Relaxed structures: BiSBr

Sheets with different numbers of (100) layers were taken from layered BiSBr, stacked as in the bulk. Indices refer to the conventional cell of the ordered crystal (P21/m). Each sheet stands free in vacuum, and its atoms and in-plane lattice relaxed.

BiSBr (P21/m), relaxed in HSE06+D3 (VASP):
{"group": "P2_1/m", "cell": {"a": 6.206, "b": 4.094, "c": 7.37, "beta": 90.91}, "sites": [["Bi", "2e", 0.0205, 0.75, 0.2186], ["Br", "2e", 0.2694, 0.75, 0.61], ["S", "2e", 0.2415, 0.25, 0.0622]]}

BiSBr (P21/m), relaxed in rVV10 (our DFT code):
{"group": "P2_1/m", "cell": {"a": 6.021, "b": 4.136, "c": 7.402, "beta": 91.27}, "sites": [["Bi", "2e", 0.027, 0.75, 0.222], ["Br", "2e", 0.2845, 0.75, 0.6037], ["S", "2e", 0.2606, 0.25, 0.0653]]}

A sheet of BiSBr (P21/m), 1 layer, relaxed in HSE06+D3 (VASP):
6
Lattice="7.2125 0 0 0 4.0813 0 0 0 16.4248" pbc="T T F"
Br 4.287 3.061 6.432
S 0.532 1.02 6.73
Bi 1.615 3.061 8.165
Bi 5.597 1.02 8.26
S 6.681 3.061 9.695
Br 2.926 1.02 9.993

A sheet of BiSBr (P21/m), 1 layer, relaxed in rVV10 (our DFT code):
6
Lattice="7.2427 0 0 0 4.1116 0 0 0 16.4248" pbc="T T F"
Br 4.24 3.084 6.371
S 0.563 1.028 6.677
Bi 1.65 3.084 8.154
Bi 5.592 1.028 8.271
S 6.679 3.084 9.748
Br 3.003 1.028 10.054

A sheet of BiSBr (P21/m), 1 layer, relaxed in r2SCAN+D3(BJ) (our DFT code):
6
Lattice="7.1625 0 0 0 4.0706 0 0 0 16.4248" pbc="T T F"
Br 4.228 3.053 6.396
S 0.546 1.018 6.714
Bi 1.624 3.053 8.164
Bi 5.538 1.018 8.261
S 6.616 3.053 9.711
Br 2.934 1.018 10.029

A sheet of BiSBr (P21/m), 2 layers, relaxed in HSE06+D3 (VASP):
12
Lattice="7.2721 0 0 0 4.0853 0 0 0 22.4456" pbc="T T F"
Br 4.355 3.064 6.297
S 0.492 1.021 6.546
Bi 1.61 3.064 7.959
Bi 5.659 1.021 8.117
S 6.778 3.064 9.531
Br 2.91 1.021 9.769
Br 4.493 3.064 12.676
S 0.625 1.021 12.915
Bi 1.744 3.064 14.328
Bi 5.793 1.021 14.487
S 6.911 3.064 15.9
Br 3.049 1.021 16.149

A sheet of BiSBr (P21/m), 2 layers, relaxed in rVV10 (our DFT code):
12
Lattice="7.3022 0 0 0 4.1179 0 0 0 22.4456" pbc="T T F"
Br 4.299 3.088 6.34
S 0.5 1.029 6.579
Bi 1.632 3.088 8.026
Bi 5.645 1.029 8.239
S 6.776 3.088 9.696
Br 2.964 1.029 9.91
Br 4.47 3.088 12.536
S 0.658 1.029 12.75
Bi 1.789 3.088 14.206
Bi 5.802 1.029 14.42
S 6.934 3.088 15.867
Br 3.135 1.029 16.106

A sheet of BiSBr (P21/m), 2 layers, relaxed in r2SCAN+D3(BJ) (our DFT code):
12
Lattice="7.2236 0 0 0 4.072 0 0 0 22.4456" pbc="T T F"
Br 4.296 3.054 6.314
S 0.494 1.018 6.571
Bi 1.614 3.054 7.994
Bi 5.6 1.018 8.175
S 6.72 3.054 9.602
Br 2.909 1.018 9.842
Br 4.445 3.054 12.604
S 0.634 1.018 12.843
Bi 1.754 3.054 14.27
Bi 5.74 1.018 14.452
S 6.86 3.054 15.875
Br 3.058 1.018 16.132

A sheet of BiSBr (P21/m), 3 layers, relaxed in HSE06+D3 (VASP):
18
Lattice="7.3161 0 0 0 4.0903 0 0 0 28.4664" pbc="T T F"
Br 4.415 3.068 6.237
S 0.496 1.023 6.466
Bi 1.628 3.068 7.87
Bi 5.719 1.023 8.048
S 6.855 3.068 9.45
Br 2.931 1.023 9.672
Br 4.557 3.068 12.543
S 0.581 1.023 12.732
Bi 1.738 3.068 14.115
Bi 5.842 1.023 14.351
S 6.999 3.068 15.734
Br 3.024 1.023 15.923
Br 4.65 3.068 18.795
S 0.726 1.023 19.016
Bi 1.861 3.068 20.419
Bi 5.952 1.023 20.596
S 7.084 3.068 22
Br 3.165 1.023 22.23

A sheet of BiSBr (P21/m), 3 layers, relaxed in rVV10 (our DFT code):
18
Lattice="7.3278 0 0 0 4.1225 0 0 0 28.4664" pbc="T T F"
Br 4.321 3.092 6.32
S 0.504 1.031 6.553
Bi 1.64 3.092 7.997
Bi 5.675 1.031 8.212
S 6.811 3.092 9.664
Br 2.98 1.031 9.877
Br 4.509 3.092 12.498
S 0.593 1.031 12.654
Bi 1.767 3.092 14.077
Bi 5.826 1.031 14.389
S 6.999 3.092 15.812
Br 3.083 1.031 15.969
Br 4.612 3.092 18.589
S 0.782 1.031 18.802
Bi 1.917 3.092 20.254
Bi 5.952 1.031 20.469
S 7.088 3.092 21.913
Br 3.271 1.031 22.146

A sheet of BiSBr (P21/m), 3 layers, relaxed in r2SCAN+D3(BJ) (our DFT code):
18
Lattice="7.2656 0 0 0 4.0759 0 0 0 28.4664" pbc="T T F"
Br 4.341 3.057 6.292
S 0.494 1.019 6.532
Bi 1.626 3.057 7.947
Bi 5.651 1.019 8.143
S 6.785 3.057 9.56
Br 2.927 1.019 9.788
Br 4.509 3.057 12.526
S 0.573 1.019 12.702
Bi 1.741 3.057 14.091
Bi 5.787 1.019 14.376
S 6.955 3.057 15.764
Br 3.019 1.019 15.941
Br 4.601 3.057 18.678
S 0.743 1.019 18.906
Bi 1.877 3.057 20.323
Bi 5.902 1.019 20.519
S 7.034 3.057 21.935
Br 3.187 1.019 22.174

A sheet of BiSBr (P21/m), 5 layers, relaxed in HSE06+D3 (VASP):
30
Lattice="7.3818 0 0 0 4.095 0 0 0 40.508" pbc="T T F"
Br 4.491 3.071 6.232
S 0.489 1.024 6.436
Bi 1.643 3.071 7.829
Bi 5.796 1.024 8.03
S 6.954 3.071 9.42
Br 2.946 1.024 9.619
Br 4.647 3.071 12.466
S 0.578 1.024 12.621
Bi 1.764 3.071 13.983
Bi 5.932 1.024 14.263
S 7.118 3.071 15.623
Br 3.047 1.024 15.783
Br 4.759 3.071 18.596
S 0.686 1.024 18.754
Bi 1.873 3.071 20.112
Bi 6.041 1.024 20.396
S 7.229 3.071 21.754
Br 3.156 1.024 21.912
Br 4.868 3.071 24.725
S 0.797 1.024 24.885
Bi 1.982 3.071 26.245
Bi 6.151 1.024 26.525
S 7.337 3.071 27.887
Br 3.267 1.024 28.042
Br 4.969 3.071 30.889
S 0.961 1.024 31.088
Bi 2.118 3.071 32.478
Bi 6.271 1.024 32.679
S 0.043 3.071 34.072
Br 3.423 1.024 34.276

A sheet of BiSBr (P21/m), 5 layers, relaxed in rVV10 (our DFT code):
30
Lattice="7.3619 0 0 0 4.1297 0 0 0 40.508" pbc="T T F"
Br 4.354 3.097 6.354
S 0.507 1.032 6.575
Bi 1.649 3.097 8.014
Bi 5.715 1.032 8.235
S 6.858 3.097 9.68
Br 2.998 1.032 9.883
Br 4.544 3.097 12.487
S 0.595 1.032 12.631
Bi 1.777 3.097 14.047
Bi 5.867 1.032 14.367
S 7.05 3.097 15.78
Br 3.1 1.032 15.931
Br 4.668 3.097 18.528
S 0.721 1.032 18.681
Bi 1.902 3.097 20.095
Bi 5.991 1.032 20.413
S 7.172 3.097 21.827
Br 3.225 1.032 21.979
Br 4.793 3.097 24.577
S 0.844 1.032 24.728
Bi 2.026 3.097 26.141
Bi 6.116 1.032 26.461
S 7.298 3.097 27.877
Br 3.349 1.032 28.021
Br 4.896 3.097 30.625
S 1.035 1.032 30.828
Bi 2.178 3.097 32.273
Bi 6.244 1.032 32.494
S 0.025 3.097 33.933
Br 3.54 1.032 34.154

A sheet of BiSBr (P21/m), 5 layers, relaxed in r2SCAN+D3(BJ) (our DFT code):
30
Lattice="7.3239 0 0 0 4.0816 0 0 0 40.508" pbc="T T F"
Br 4.395 3.061 6.352
S 0.481 1.02 6.568
Bi 1.631 3.061 7.973
Bi 5.71 1.02 8.188
S 6.863 3.061 9.593
Br 2.939 1.02 9.801
Br 4.573 3.061 12.514
S 0.561 1.02 12.665
Bi 1.754 3.061 14.035
Bi 5.854 1.02 14.352
S 7.047 3.061 15.719
Br 3.034 1.02 15.877
Br 4.698 3.061 18.572
S 0.682 1.02 18.728
Bi 1.876 3.061 20.093
Bi 5.976 1.02 20.415
S 7.171 3.061 21.78
Br 3.155 1.02 21.936
Br 4.819 3.061 24.631
S 0.805 1.02 24.789
Bi 1.999 3.061 26.156
Bi 6.099 1.02 26.473
S 7.291 3.061 27.843
Br 3.279 1.02 27.994
Br 4.913 3.061 30.707
S 0.989 1.02 30.915
Bi 2.143 3.061 32.32
Bi 6.222 1.02 32.535
S 0.048 3.061 33.94
Br 3.457 1.02 34.156
